Relaxed structures: KTl3I4

In KTl3I4, every Tl atom was replaced by Na, Rb, In or Cs. Each began in the structure of KTl3I4, and the atoms and the lattice relaxed within its symmetry.

KTl3I4 (Cmmm), relaxed in LDA (GPAW):
{"group": "Cmmm", "cell": {"a": 9.576, "b": 13.52, "c": 4.772}, "sites": [["I", "4h", 0.2498, 0.5, 0.5], ["I", "4i", 0, 0.25, 0], ["K", "2a", 0, 0, 0], ["Tl", "2b", 0, 0.5, 0], ["Tl", "4f", 0.25, 0.25, 0.5]]}

KTl3I4 (Cmmm), relaxed in r2SCAN (VASP):
{"group": "Cmmm", "cell": {"a": 10.004, "b": 14.132, "c": 4.992}, "sites": [["I", "4h", 0.2494, 0, 0.5], ["I", "4i", 0, 0.2495, 0], ["K", "2a", 0, 0, 0], ["Tl", "2b", 0, 0.5, 0], ["Tl", "4f", 0.25, 0.25, 0.5]]}

KTl3I4 (Cmmm), relaxed in r2SCAN-L (VASP):
{"group": "Cmmm", "cell": {"a": 10.032, "b": 14.139, "c": 4.981}, "sites": [["I", "4h", 0.248, 0, 0.5], ["I", "4i", 0, 0.2489, 0], ["K", "2a", 0, 0, 0], ["Tl", "2b", 0, 0.5, 0], ["Tl", "4f", 0.25, 0.25, 0.5]]}

KTl3I4 (Cmmm), relaxed in HSE06 (VASP):
{"group": "Cmmm", "cell": {"a": 10.075, "b": 14.239, "c": 5.033}, "sites": [["I", "4h", 0.2497, 0, 0.5], ["I", "4i", 0, 0.2497, 0], ["K", "2a", 0, 0, 0], ["Tl", "2b", 0, 0.5, 0], ["Tl", "4f", 0.25, 0.25, 0.5]]}

KNa3I4 (Cmmm), relaxed in LDA (GPAW):
{"group": "Cmmm", "cell": {"a": 9.097, "b": 12.826, "c": 4.523}, "sites": [["I", "4h", 0.2337, 0.5, 0.5], ["I", "4i", 0, 0.2581, 0], ["K", "2a", 0, 0, 0], ["Na", "2b", 0, 0.5, 0], ["Na", "4f", 0.25, 0.25, 0.5]]}

KNa3I4 (Cmmm), relaxed in r2SCAN (VASP):
{"group": "Cmmm", "cell": {"a": 9.396, "b": 13.252, "c": 4.669}, "sites": [["I", "4h", 0.2333, 0.5, 0.5], ["I", "4i", 0, 0.2582, 0], ["K", "2a", 0, 0, 0], ["Na", "2b", 0, 0.5, 0], ["Na", "4f", 0.25, 0.25, 0.5]]}

KNa3I4 (Cmmm), relaxed in r2SCAN-L (VASP):
{"group": "Cmmm", "cell": {"a": 9.275, "b": 13.152, "c": 4.685}, "sites": [["I", "4h", 0.2336, 0.5, 0.5], ["I", "4i", 0, 0.2584, 0], ["K", "2a", 0, 0, 0], ["Na", "2b", 0, 0.5, 0], ["Na", "4f", 0.25, 0.25, 0.5]]}

KNa3I4 (Cmmm), relaxed in HSE06 (VASP):
{"group": "Cmmm", "cell": {"a": 9.44, "b": 13.321, "c": 4.697}, "sites": [["I", "4h", 0.2333, 0.5, 0.5], ["I", "4i", 0, 0.2582, 0], ["K", "2a", 0, 0, 0], ["Na", "2b", 0, 0.5, 0], ["Na", "4f", 0.25, 0.25, 0.5]]}

KRb3I4 (Cmmm), relaxed in PBEsol (VASP):
{"group": "Cmmm", "cell": {"a": 10.227, "b": 14.459, "c": 5.111}, "sites": [["I", "4h", 0.2427, 0, 0.5], ["I", "4i", 0, 0.2463, 0], ["K", "2a", 0, 0, 0], ["Rb", "2b", 0, 0.5, 0], ["Rb", "4f", 0.25, 0.25, 0.5]]}

KRb3I4 (Cmmm), relaxed in LDA (GPAW):
{"group": "Cmmm", "cell": {"a": 9.958, "b": 14.078, "c": 4.976}, "sites": [["I", "4h", 0.2416, 0, 0.5], ["I", "4i", 0, 0.2457, 0], ["K", "2a", 0, 0, 0], ["Rb", "2b", 0, 0.5, 0], ["Rb", "4f", 0.25, 0.25, 0.5]]}

KRb3I4 (Cmmm), relaxed in r2SCAN-L (VASP):
{"group": "Cmmm", "cell": {"a": 10.282, "b": 14.534, "c": 5.137}, "sites": [["I", "4h", 0.2426, 0, 0.5], ["I", "4i", 0, 0.2463, 0], ["K", "2a", 0, 0, 0], ["Rb", "2b", 0, 0.5, 0], ["Rb", "4f", 0.25, 0.25, 0.5]]}

KRb3I4 (Cmmm), relaxed in HSE06 (VASP):
{"group": "Cmmm", "cell": {"a": 10.431, "b": 14.75, "c": 5.215}, "sites": [["I", "4h", 0.243, 0, 0.5], ["I", "4i", 0, 0.2463, 0], ["K", "2a", 0, 0, 0], ["Rb", "2b", 0, 0.5, 0], ["Rb", "4f", 0.25, 0.25, 0.5]]}

KIn3I4 (Cmmm), relaxed in LDA (GPAW):
{"group": "Cmmm", "cell": {"a": 9.522, "b": 13.441, "c": 4.739}, "sites": [["I", "4h", 0.2487, 0.5, 0.5], ["I", "4i", 0, 0.2506, 0], ["In", "2b", 0, 0.5, 0], ["In", "4f", 0.25, 0.25, 0.5], ["K", "2a", 0, 0, 0]]}

KIn3I4 (Cmmm), relaxed in r2SCAN (VASP):
{"group": "Cmmm", "cell": {"a": 9.937, "b": 14.037, "c": 4.957}, "sites": [["I", "4h", 0.2494, 0.5, 0.5], ["I", "4i", 0, 0.2502, 0], ["In", "2b", 0, 0.5, 0], ["In", "4f", 0.25, 0.25, 0.5], ["K", "2a", 0, 0, 0]]}

KIn3I4 (Cmmm), relaxed in r2SCAN-L (VASP):
{"group": "Cmmm", "cell": {"a": 9.899, "b": 14.032, "c": 4.975}, "sites": [["I", "4h", 0.2489, 0, 0.5], ["I", "4i", 0, 0.2494, 0], ["In", "2b", 0, 0.5, 0], ["In", "4f", 0.25, 0.25, 0.5], ["K", "2a", 0, 0, 0]]}

KIn3I4 (Cmmm), relaxed in HSE06 (VASP):
{"group": "Cmmm", "cell": {"a": 10.006, "b": 14.139, "c": 4.997}, "sites": [["I", "4h", 0.249, 0.5, 0.5], ["I", "4i", 0, 0.2504, 0], ["In", "2b", 0, 0.5, 0], ["In", "4f", 0.25, 0.25, 0.5], ["K", "2a", 0, 0, 0]]}

KCs3I4 (Cmmm), relaxed in PBEsol (VASP):
{"group": "Cmmm", "cell": {"a": 10.619, "b": 15.001, "c": 5.302}, "sites": [["Cs", "2b", 0, 0.5, 0], ["Cs", "4f", 0.25, 0.25, 0.5], ["I", "4h", 0.2347, 0, 0.5], ["I", "4i", 0, 0.2416, 0], ["K", "2a", 0, 0, 0]]}

KCs3I4 (Cmmm), relaxed in LDA (GPAW):
{"group": "Cmmm", "cell": {"a": 10.362, "b": 14.63, "c": 5.167}, "sites": [["Cs", "2b", 0, 0.5, 0], ["Cs", "4f", 0.25, 0.25, 0.5], ["I", "4h", 0.2324, 0, 0.5], ["I", "4i", 0, 0.2404, 0], ["K", "2a", 0, 0, 0]]}

KCs3I4 (Cmmm), relaxed in r2SCAN-L (VASP):
{"group": "Cmmm", "cell": {"a": 10.725, "b": 15.14, "c": 5.349}, "sites": [["Cs", "2b", 0, 0.5, 0], ["Cs", "4f", 0.25, 0.25, 0.5], ["I", "4h", 0.2335, 0, 0.5], ["I", "4i", 0, 0.2407, 0], ["K", "2a", 0, 0, 0]]}

KCs3I4 (Cmmm), relaxed in HSE06 (VASP):
{"group": "Cmmm", "cell": {"a": 10.845, "b": 15.323, "c": 5.417}, "sites": [["Cs", "2b", 0, 0.5, 0], ["Cs", "4f", 0.25, 0.25, 0.5], ["I", "4h", 0.2351, 0, 0.5], ["I", "4i", 0, 0.2416, 0], ["K", "2a", 0, 0, 0]]}

KCs3I4 (Cmmm), held on the lattice of KTl3I4, relaxed in PBEsol (VASP):
{"group": "Cmmm", "cell": {"a": 9.797, "b": 13.84, "c": 4.888}, "sites": [["Cs", "2b", 0, 0.5, 0], ["Cs", "4f", 0.25, 0.25, 0.5], ["I", "4h", 0.2298, 0, 0.5], ["I", "4i", 0, 0.2387, 0], ["K", "2a", 0, 0, 0]]}

KCs3I4 (Cmmm), held on the lattice of KTl3I4, relaxed in LDA (GPAW):
{"group": "Cmmm", "cell": {"a": 9.575, "b": 13.521, "c": 4.772}, "sites": [["Cs", "2b", 0, 0.5, 0], ["Cs", "4f", 0.25, 0.25, 0.5], ["I", "4h", 0.2276, 0, 0.5], ["I", "4i", 0, 0.2374, 0], ["K", "2a", 0, 0, 0]]}

KCs3I4 (Cmmm), held on the lattice of KTl3I4, relaxed in r2SCAN (VASP):
{"group": "Cmmm", "cell": {"a": 10.005, "b": 14.132, "c": 4.991}, "sites": [["Cs", "2b", 0, 0.5, 0], ["Cs", "4f", 0.25, 0.25, 0.5], ["I", "4h", 0.2293, 0, 0.5], ["I", "4i", 0, 0.2384, 0], ["K", "2a", 0, 0, 0]]}

KCs3I4 (Cmmm), held on the lattice of KTl3I4, relaxed in r2SCAN-L (VASP):
{"group": "Cmmm", "cell": {"a": 10.03, "b": 14.139, "c": 4.982}, "sites": [["Cs", "2b", 0, 0.5, 0], ["Cs", "4f", 0.25, 0.25, 0.5], ["I", "4h", 0.2299, 0, 0.5], ["I", "4i", 0, 0.2388, 0], ["K", "2a", 0, 0, 0]]}

KCs3I4 (Cmmm), held on the lattice of KTl3I4, relaxed in HSE06 (VASP):
{"group": "Cmmm", "cell": {"a": 10.084, "b": 14.237, "c": 5.03}, "sites": [["Cs", "2b", 0, 0.5, 0], ["Cs", "4f", 0.25, 0.25, 0.5], ["I", "4h", 0.2311, 0, 0.5], ["I", "4i", 0, 0.2395, 0], ["K", "2a", 0, 0, 0]]}
